Relaxed structures: ScZn2

In ScZn2, one Zn atom in 24 (6-fold site) was replaced by Mg, Cd or In. All runs used one cell of 36 atoms, in which the atoms and the lattice relaxed.

ScZn2 (P63/mmc), relaxed in SG4 (VASP):
{"group": "P6_3/mmc", "cell": {"a": 5.201, "c": 8.349}, "sites": [["Sc", "4f", "1/3", "2/3", 0.5609], ["Zn", "2a", 0, 0, 0], ["Zn", "6h", 0.1706, 0.3413, 0.25]]}

ScZn2 (P63/mmc), relaxed in HISS (our DFT code):
{"group": "P6_3/mmc", "cell": {"a": 5.258, "c": 8.483}, "sites": [["Sc", "4f", "1/3", "2/3", 0.5617], ["Zn", "2a", 0, 0, 0], ["Zn", "6h", 0.1711, 0.3423, 0.25]]}

Mg substituting for Zn (6-fold site) in ScZn2 (P63/mmc), 1 in 24, relaxed in r2SCAN (our DFT code):
{"group": "P-31m", "cell": {"a": 9.074, "c": 8.45}, "sites": [["Mg", "1a", 0, 0, 0], ["Sc", "6k", 0, 0.3326, 0.4368], ["Sc", "6k", 0, 0.3378, 0.0627], ["Zn", "1b", 0, 0, 0.5], ["Zn", "2c", "1/3", "2/3", 0], ["Zn", "2d", "1/3", "2/3", 0.5], ["Zn", "6k", 0, 0.1741, 0.7454], ["Zn", "12l", 0.1626, 0.4968, 0.7493]]}

Mg substituting for Zn (6-fold site) in ScZn2 (P63/mmc), 1 in 24, relaxed in PBEsol (our DFT code):
{"group": "P-31m", "cell": {"a": 9.021, "c": 8.373}, "sites": [["Mg", "1a", 0, 0, 0], ["Sc", "6k", 0, 0.3327, 0.4364], ["Sc", "6k", 0, 0.3382, 0.0616], ["Zn", "1b", 0, 0, 0.5], ["Zn", "2c", "1/3", "2/3", 0], ["Zn", "2d", "1/3", "2/3", 0.5], ["Zn", "6k", 0, 0.1739, 0.7447], ["Zn", "12l", 0.1627, 0.4968, 0.7493]]}

Mg substituting for Zn (6-fold site) in ScZn2 (P63/mmc), 1 in 24, relaxed in SG4 (VASP):
{"group": "P-31m", "cell": {"a": 9.036, "c": 8.41}, "sites": [["Mg", "1a", 0, 0, 0], ["Sc", "6k", 0, 0.3327, 0.4364], ["Sc", "6k", 0, 0.338, 0.0622], ["Zn", "1b", 0, 0, 0.5], ["Zn", "2c", "1/3", "2/3", 0], ["Zn", "2d", "1/3", "2/3", 0.5], ["Zn", "6k", 0, 0.1736, 0.7449], ["Zn", "12l", 0.1627, 0.4968, 0.7494]]}

Mg substituting for Zn (6-fold site) in ScZn2 (P63/mmc), 1 in 24, relaxed in HSE06 (our DFT code):
{"group": "P-31m", "cell": {"a": 9.17, "c": 8.554}, "sites": [["Mg", "1a", 0, 0, 0], ["Sc", "6k", 0, 0.3327, 0.437], ["Sc", "6k", 0, 0.3372, 0.0627], ["Zn", "1b", 0, 0, 0.5], ["Zn", "2c", "1/3", "2/3", 0], ["Zn", "2d", "1/3", "2/3", 0.5], ["Zn", "6k", 0, 0.1743, 0.746], ["Zn", "12l", 0.1621, 0.4967, 0.7494]]}

Mg substituting for Zn (6-fold site) in ScZn2 (P63/mmc), 1 in 24, relaxed in HISS (our DFT code):
{"group": "P-31m", "cell": {"a": 9.142, "c": 8.526}, "sites": [["Mg", "1a", 0, 0, 0], ["Sc", "6k", 0, 0.3327, 0.5631], ["Sc", "6k", 0, 0.337, 0.9375], ["Zn", "1b", 0, 0, 0.5], ["Zn", "2c", "1/3", "2/3", 0], ["Zn", "2d", "1/3", "2/3", 0.5], ["Zn", "6k", 0, 0.1744, 0.254], ["Zn", "12l", 0.1622, 0.497, 0.2507]]}

Cd substituting for Zn (6-fold site) in ScZn2 (P63/mmc), 1 in 24, relaxed in r2SCAN (our DFT code):
{"group": "P-31m", "cell": {"a": 9.072, "c": 8.451}, "sites": [["Cd", "1a", 0, 0, 0], ["Sc", "6k", 0, 0.3334, 0.4386], ["Sc", "6k", 0, 0.337, 0.0631], ["Zn", "1b", 0, 0, 0.5], ["Zn", "2c", "1/3", "2/3", 0], ["Zn", "2d", "1/3", "2/3", 0.5], ["Zn", "6k", 0, 0.1743, 0.7426], ["Zn", "12l", 0.1628, 0.4965, 0.75]]}

Cd substituting for Zn (6-fold site) in ScZn2 (P63/mmc), 1 in 24, relaxed in PBEsol (our DFT code):
{"group": "P-31m", "cell": {"a": 9.019, "c": 8.365}, "sites": [["Cd", "1a", 0, 0, 0], ["Sc", "6k", 0, 0.3335, 0.4387], ["Sc", "6k", 0, 0.3369, 0.0617], ["Zn", "1b", 0, 0, 0.5], ["Zn", "2c", "1/3", "2/3", 0], ["Zn", "2d", "1/3", "2/3", 0.5], ["Zn", "6k", 0, 0.1741, 0.7425], ["Zn", "12l", 0.163, 0.4967, 0.75]]}

Cd substituting for Zn (6-fold site) in ScZn2 (P63/mmc), 1 in 24, relaxed in SG4 (VASP):
{"group": "P-31m", "cell": {"a": 9.037, "c": 8.4}, "sites": [["Cd", "1a", 0, 0, 0], ["Sc", "6k", 0, 0.3335, 0.5614], ["Sc", "6k", 0, 0.3368, 0.938], ["Zn", "1b", 0, 0, 0.5], ["Zn", "2c", "1/3", "2/3", 0], ["Zn", "2d", "1/3", "2/3", 0.5], ["Zn", "6k", 0, 0.1739, 0.2574], ["Zn", "12l", 0.163, 0.4967, 0.25]]}

Cd substituting for Zn (6-fold site) in ScZn2 (P63/mmc), 1 in 24, relaxed in HSE06 (our DFT code):
{"group": "P-31m", "cell": {"a": 9.167, "c": 8.556}, "sites": [["Cd", "1a", 0, 0, 0], ["Sc", "6k", 0, 0.3332, 0.5616], ["Sc", "6k", 0, 0.3367, 0.9374], ["Zn", "1b", 0, 0, 0.5], ["Zn", "2c", "1/3", "2/3", 0], ["Zn", "2d", "1/3", "2/3", 0.5], ["Zn", "6k", 0, 0.1742, 0.257], ["Zn", "12l", 0.1625, 0.496, 0.2499]]}

Cd substituting for Zn (6-fold site) in ScZn2 (P63/mmc), 1 in 24, relaxed in HISS (our DFT code):
{"group": "P-31m", "cell": {"a": 9.137, "c": 8.53}, "sites": [["Cd", "1a", 0, 0, 0], ["Sc", "6k", 0, 0.3333, 0.4384], ["Sc", "6k", 0, 0.3366, 0.0626], ["Zn", "1b", 0, 0, 0.5], ["Zn", "2c", "1/3", "2/3", 0], ["Zn", "2d", "1/3", "2/3", 0.5], ["Zn", "6k", 0, 0.1741, 0.7431], ["Zn", "12l", 0.1626, 0.4961, 0.75]]}

In substituting for Zn (6-fold site) in ScZn2 (P63/mmc), 1 in 24, relaxed in r2SCAN (our DFT code):
{"group": "P-31m", "cell": {"a": 9.083, "c": 8.458}, "sites": [["In", "1a", 0, 0, 0], ["Sc", "6k", 0, 0.3341, 0.4379], ["Sc", "6k", 0, 0.3371, 0.0634], ["Zn", "1b", 0, 0, 0.5], ["Zn", "2c", "1/3", "2/3", 0], ["Zn", "2d", "1/3", "2/3", 0.5], ["Zn", "6k", 0, 0.1763, 0.7399], ["Zn", "12l", 0.1631, 0.4968, 0.7501]]}

In substituting for Zn (6-fold site) in ScZn2 (P63/mmc), 1 in 24, relaxed in PBEsol (our DFT code):
{"group": "P-31m", "cell": {"a": 9.028, "c": 8.377}, "sites": [["In", "1a", 0, 0, 0], ["Sc", "6k", 0, 0.334, 0.4388], ["Sc", "6k", 0, 0.3369, 0.0626], ["Zn", "1b", 0, 0, 0.5], ["Zn", "2c", "1/3", "2/3", 0], ["Zn", "2d", "1/3", "2/3", 0.5], ["Zn", "6k", 0, 0.1761, 0.7398], ["Zn", "12l", 0.1632, 0.497, 0.7502]]}

In substituting for Zn (6-fold site) in ScZn2 (P63/mmc), 1 in 24, relaxed in SG4 (VASP):
{"group": "P-31m", "cell": {"a": 9.047, "c": 8.407}, "sites": [["In", "1a", 0, 0, 0], ["Sc", "6k", 0, 0.334, 0.4385], ["Sc", "6k", 0, 0.3368, 0.0627], ["Zn", "1b", 0, 0, 0.5], ["Zn", "2c", "1/3", "2/3", 0], ["Zn", "2d", "1/3", "2/3", 0.5], ["Zn", "6k", 0, 0.1758, 0.7401], ["Zn", "12l", 0.1632, 0.497, 0.7501]]}

In substituting for Zn (6-fold site) in ScZn2 (P63/mmc), 1 in 24, relaxed in HSE06 (our DFT code):
{"group": "P-31m", "cell": {"a": 9.182, "c": 8.552}, "sites": [["In", "1a", 0, 0, 0], ["Sc", "6k", 0, 0.334, 0.4379], ["Sc", "6k", 0, 0.3367, 0.0632], ["Zn", "1b", 0, 0, 0.5], ["Zn", "2c", "1/3", "2/3", 0], ["Zn", "2d", "1/3", "2/3", 0.5], ["Zn", "6k", 0, 0.1762, 0.7403], ["Zn", "12l", 0.1627, 0.4963, 0.7503]]}

In substituting for Zn (6-fold site) in ScZn2 (P63/mmc), 1 in 24, relaxed in HISS (our DFT code):
{"group": "P-31m", "cell": {"a": 9.153, "c": 8.524}, "sites": [["In", "1a", 0, 0, 0], ["Sc", "6k", 0, 0.3341, 0.4378], ["Sc", "6k", 0, 0.3367, 0.0631], ["Zn", "1b", 0, 0, 0.5], ["Zn", "2c", "1/3", "2/3", 0], ["Zn", "2d", "1/3", "2/3", 0.5], ["Zn", "6k", 0, 0.1761, 0.7406], ["Zn", "12l", 0.1628, 0.4964, 0.7502]]}
